Crystal record: IrTiSi2 (Pmn21)

This crystal was modelled from IrNiSi2 (Pmn21; itself made from NiSi by substitution) by replacing Ni by Ti.

Structure relaxed by PBE in the program GPAW. Also run on that structure: LAK (VASP). Relaxed separately: the machine-learned potential PET-OMat-S.

Computing times, on virtual CPUs of a shared server
Method | k-points | One run
PBE (GPAW) | 12×8×7 | 3.4 min on 8 CPUs
LAK (VASP) | 12×8×7 | not given
PET-OMat-S | n/a | under 1 s on 1 CPU
One run is the wall time to compute the 8-atom cell from scratch, at fixed geometry with those k-points, plus any analysis of its bands, orbitals and charges, which differs between methods.

The density of states is a broadened average over interpolated bands, and can be 20% or more from the value at the Fermi level itself.

The crystal is orthorhombic (Pmn21). Its primitive cell in extended XYZ format, in Å:
8
Lattice="3.4887 0 0 0 5.5742 0 0 0 6.2443" pbc="T T T"
Si 0 5.1 2.692
Si 1.744 3.4 3.581
Si 0 2.174 0.459
Si 1.744 0.474 5.814
Ti 0 1.511 4.218
Ti 1.744 4.063 1.096
Ir 1.744 1.355 1.998
Ir 0 4.22 5.12

At 0 K, PET-OMat-S finds no imaginary vibration in a supercell of 16 atoms.

Property | PBE | PET-OMat-S | LAK
Formation energy (eV/atom) | −0.563 | −0.572 | n/a
Volume per atom (Å³) | 15.18 | 15.17 | n/a
Bulk modulus (GPa) | n/a | 162 | n/a
Density of states at E_F (states/eV per atom) | 0.60 | n/a | 0.51

It has no band gap in PBE, and the states at the Fermi level are mainly Ti d and Ir d.